Relaxed structures: MoReSe4

Sheets with different numbers of (010) layers were taken from layered MoReSe4, stacked as in the bulk. Indices refer to the conventional cell of the ordered crystal (Pmmn). Each sheet stands free in vacuum, and its atoms and in-plane lattice relaxed.

MoReSe4 (Pmmn), relaxed in rVV10:
{"group": "Pmmn", "origin": 2, "cell": {"a": 3.31, "b": 13.173, "c": 5.828}, "sites": [["Mo", "2a", 0.25, 0.25, 0.5547], ["Re", "2b", 0.25, 0.75, 0.8944], ["Se", "4e", 0.25, 0.1278, 0.9115], ["Se", "4e", 0.25, 0.6147, 0.5872]]}

A sheet of MoReSe4 (Pmmn), 1 layer, relaxed in r2SCAN+D3(BJ):
6
Lattice="5.7648 0 0 0 3.2333 0 0 0 16.5658" pbc="T T F"
Se 3.381 1.617 6.514
Se 0.517 0 6.721
Mo 2.588 0 8.283
Re 5.126 1.617 8.283
Se 0.517 0 9.845
Se 3.381 1.617 10.052

A sheet of MoReSe4 (Pmmn), 1 layer, relaxed in rVV10:
6
Lattice="5.8404 0 0 0 3.2722 0 0 0 16.5658" pbc="T T F"
Se 3.424 1.636 6.462
Se 0.527 0 6.692
Mo 2.635 0 8.283
Re 5.176 1.636 8.283
Se 0.527 0 9.873
Se 3.424 1.636 10.103

A sheet of MoReSe4 (Pmmn), 2 layers, relaxed in r2SCAN+D3(BJ):
12
Lattice="5.7503 0 0 0 3.2562 0 0 0 23.1526" pbc="T T F"
Se 3.374 1.628 6.567
Se 0.508 0 6.75
Mo 2.562 0 8.316
Re 5.134 1.628 8.313
Se 0.504 0 9.889
Se 3.377 1.628 10.062
Se 2.373 0 13.09
Se 5.246 1.628 13.263
Re 0.617 0 14.84
Mo 3.189 1.628 14.836
Se 5.243 1.628 16.402
Se 2.377 0 16.586

A sheet of MoReSe4 (Pmmn), 2 layers, relaxed in rVV10:
12
Lattice="5.8341 0 0 0 3.2994 0 0 0 23.1526" pbc="T T F"
Se 3.417 1.65 6.479
Se 0.516 0 6.678
Mo 2.605 0 8.274
Re 5.196 1.65 8.271
Se 0.512 0 9.881
Se 3.421 1.65 10.068
Se 2.413 0 13.085
Se 5.322 1.65 13.272
Re 0.639 0 14.882
Mo 3.229 1.65 14.878
Se 5.318 1.65 16.474
Se 2.417 0 16.673

A sheet of MoReSe4 (Pmmn), 4 layers, relaxed in r2SCAN+D3(BJ):
24
Lattice="5.7468 0 0 0 3.2568 0 0 0 36.3261" pbc="T T F"
Se 3.369 1.628 6.621
Se 0.506 0 6.807
Mo 2.561 0 8.373
Re 5.126 1.628 8.37
Se 0.503 0 9.945
Se 3.372 1.628 10.122
Se 2.374 0 13.158
Se 5.246 1.628 13.322
Re 0.609 0 14.899
Mo 3.198 1.628 14.898
Se 5.245 1.628 16.473
Se 2.375 0 16.638
Se 3.372 1.628 19.688
Se 0.501 0 19.853
Mo 2.549 0 21.428
Re 5.138 1.628 21.427
Se 0.501 0 23.004
Se 3.373 1.628 23.168
Se 2.375 0 26.205
Se 5.243 1.628 26.381
Re 0.62 0 27.956
Mo 3.186 1.628 27.953
Se 5.241 1.628 29.519
Se 2.378 0 29.705

A sheet of MoReSe4 (Pmmn), 4 layers, relaxed in rVV10:
24
Lattice="5.8318 0 0 0 3.3032 0 0 0 36.3261" pbc="T T F"
Se 3.421 1.652 6.476
Se 0.522 0 6.678
Mo 2.613 0 8.272
Re 5.197 1.652 8.27
Se 0.519 0 9.877
Se 3.425 1.652 10.068
Se 2.403 0 13.086
Se 5.313 1.652 13.257
Re 0.612 0 14.87
Mo 3.233 1.652 14.868
Se 5.312 1.652 16.48
Se 2.403 0 16.652
Se 3.429 1.652 19.674
Se 0.52 0 19.846
Mo 2.599 0 21.458
Re 5.219 1.652 21.457
Se 0.519 0 23.069
Se 3.429 1.652 23.24
Se 2.407 0 26.258
Se 5.312 1.652 26.449
Re 0.634 0 28.056
Mo 3.219 1.652 28.054
Se 5.309 1.652 29.648
Se 2.41 0 29.85
